Monoclinic InGa4BN6 from first principles

InGa4BN6 was modelled from InGa4AlN6 (Cm; itself made from GaN by substitution) by replacing Al by B.

PBEsol: plane-wave DFT (VASP), gave the structure
PET-OMAD-S: machine-learned potential, relaxed for itself

Computing times, on virtual CPUs of a shared server
Method | k-points | One run
PBEsol (VASP) | 8×8×3 | 3.5 min on 1 CPU
PET-OMAD-S | n/a | under 1 s on 1 CPU
One run is the wall time to compute the 12-atom cell from scratch, at fixed geometry with those k-points, plus any analysis of its bands, orbitals and charges, which differs between methods.

A machine-learned potential finds that this structure, once disturbed, distorts and gains at least 67 meV per atom.

Band gap (eV): PBEsol gives 1.40
Formation energy (eV/atom): PBEsol gives −0.442, PET-OMAD-S gives −0.431
Volume per atom (Å³): PBEsol gives 11.03, PET-OMAD-S gives 11.06
Harmonic-mean electron mass (m_e): PBEsol gives 0.190
Harmonic-mean hole mass (m_e): PBEsol gives 0.48

In PBEsol the gap is direct; the valence edge is mainly N p; the conduction edge is mainly N s and Ga s. The tight-binding model GFN1-xTB disagrees on the volume per atom, giving 12.20 Å³.

At 0 K, PET-OMAD-S finds it unstable, with imaginary vibration at the zone centre (down to 309i cm⁻¹).

data_InGa4BN6
_symmetry_space_group_name_H-M 'Cm'
_symmetry_Int_Tables_number 8
_cell_length_a 11.647
_cell_length_b 3.153
_cell_length_c 7.473
_cell_angle_alpha 90
_cell_angle_beta 105.27
_cell_angle_gamma 90
loop_
_atom_site_label
_atom_site_fract_x
_atom_site_fract_y
_atom_site_fract_z
N1 0.1999 0 0.5009
N2 0.5674 0 0.7579
N3 0.5176 0 0.1451
N4 0.8904 0 0.4761
N5 0.8371 0 0.7873
N6 0.2284 0 0.0768
B1 0.7891 0 0.5721
Ga1 0.0617 0 0.6126
Ga2 0.1166 0 0.2272
Ga3 0.7186 0 0.9296
Ga4 0.4389 0 0.8734
In1 0.3842 0 0.291